Relaxed structures: CaMg

Films of CaMg with (100) faces were cut to different thicknesses. Each has the bulk's composition, and bare surfaces. The in-plane lattice was held at the bulk's, and all atoms relaxed.

CaMg (Cmmm), relaxed in PBE (VASP):
{"group": "Cmmm", "cell": {"a": 3.925, "b": 16.985, "c": 5.659}, "sites": [["Ca", "2a", 0, 0, 0], ["Ca", "4j", 0, 0.1581, 0.5], ["Mg", "2c", 0, 0.5, 0.5], ["Mg", "4i", 0, 0.323, 0]]}

The (100) surface of CaMg (Cmmm), 3.9 Å film, relaxed in PBE (VASP):
12
Lattice="5.6589 0 0 0 16.985 0 0 0 14.9623" pbc="T T F"
Ca 0 3.303 6.121
Ca 2.829 0.331 6.152
Ca 2.829 6.274 6.152
Mg 0 8.969 6.816
Mg 0 14.621 6.816
Mg 2.829 11.795 6.923
Mg 2.829 3.303 8.04
Mg 0 0.476 8.146
Mg 0 6.129 8.146
Ca 2.829 8.823 8.811
Ca 0 11.795 8.841
Ca 2.829 14.767 8.811

The (100) surface of CaMg (Cmmm), 5.9 Å film, relaxed in PBE (VASP):
18
Lattice="5.6589 0 0 0 16.985 0 0 0 16.9246" pbc="T T F"
Mg 2.829 11.795 6.306
Ca 2.829 0.467 6.448
Ca 2.829 6.138 6.448
Ca 0 3.303 6.539
Mg 0 8.758 6.654
Mg 0 14.833 6.654
Mg 0 0.429 8.462
Mg 2.829 3.303 8.462
Mg 0 6.176 8.462
Ca 2.829 9.214 8.462
Ca 0 11.795 8.462
Ca 2.829 14.377 8.462
Mg 0 8.758 10.271
Mg 0 14.833 10.271
Ca 0 3.303 10.386
Ca 2.829 0.467 10.477
Ca 2.829 6.138 10.477
Mg 2.829 11.795 10.619

The (100) surface of CaMg (Cmmm), 7.8 Å film, relaxed in PBE (VASP):
24
Lattice="5.6589 0 0 0 16.985 0 0 0 18.8869" pbc="T T F"
Ca 2.829 0.418 6.389
Ca 2.829 6.188 6.389
Ca 0 3.303 6.517
Mg 2.829 11.795 6.54
Mg 0 8.83 6.735
Mg 0 14.76 6.735
Mg 2.829 3.303 8.224
Mg 0 0.318 8.431
Mg 0 6.287 8.431
Ca 2.829 9.163 8.608
Ca 0 11.795 8.564
Ca 2.829 14.427 8.608
Ca 2.829 0.671 10.279
Ca 0 3.303 10.323
Ca 2.829 5.935 10.279
Mg 0 8.81 10.456
Mg 0 14.78 10.456
Mg 2.829 11.795 10.663
Mg 0 0.338 12.152
Mg 0 6.268 12.152
Mg 2.829 3.303 12.347
Ca 0 11.795 12.37
Ca 2.829 8.91 12.498
Ca 2.829 14.68 12.498
